Relaxed structures: Ca4SbAs

In Ca4SbAs, every Sb atom was replaced by Sn or Bi. Each began in the structure of Ca4SbAs, and the atoms and the lattice relaxed within its symmetry.

Ca4SbAs (I4mm), relaxed in PBEsol (VASP):
{"group": "I4mm", "cell": {"a": 4.605, "c": 16.173}, "sites": [["As", "2a", 0, 0, 0.6329], ["Ca", "2a", 0, 0, 0.1746], ["Ca", "2a", 0, 0, 0.8184], ["Ca", "4b", 0, 0.5, 0.005], ["Sb", "2a", 0, 0, 0.3642]]}

Ca4SbAs (I4mm), relaxed in PBE+D3 (CP2K):
{"group": "I4mm", "cell": {"a": 4.641, "c": 16.233}, "sites": [["As", "2a", 0, 0, 0.6334], ["Ca", "2a", 0, 0, 0.1741], ["Ca", "2a", 0, 0, 0.8186], ["Ca", "4b", 0, 0.5, 0.0051], ["Sb", "2a", 0, 0, 0.3637]]}

Ca4SnAs (I4mm), relaxed in PBEsol (VASP):
{"group": "I4mm", "cell": {"a": 4.574, "c": 16.493}, "sites": [["As", "2a", 0, 0, 0.6307], ["Ca", "2a", 0, 0, 0.1771], ["Ca", "2a", 0, 0, 0.8151], ["Ca", "4b", 0, 0.5, 0.0058], ["Sn", "2a", 0, 0, 0.3655]]}

Ca4SnAs (I4mm), relaxed in PBE+D3 (CP2K):
{"group": "I4mm", "cell": {"a": 4.616, "c": 16.598}, "sites": [["As", "2a", 0, 0, 0.631], ["Ca", "2a", 0, 0, 0.1768], ["Ca", "2a", 0, 0, 0.8147], ["Ca", "4b", 0, 0.5, 0.0061], ["Sn", "2a", 0, 0, 0.3653]]}

Ca4BiAs (I4mm), relaxed in PBE+D3 (CP2K):
{"group": "I4mm", "cell": {"a": 4.687, "c": 16.409}, "sites": [["As", "2a", 0, 0, 0.6329], ["Bi", "2a", 0, 0, 0.3631], ["Ca", "2a", 0, 0, 0.1726], ["Ca", "2a", 0, 0, 0.8171], ["Ca", "4b", 0, 0.5, 0.0071]]}
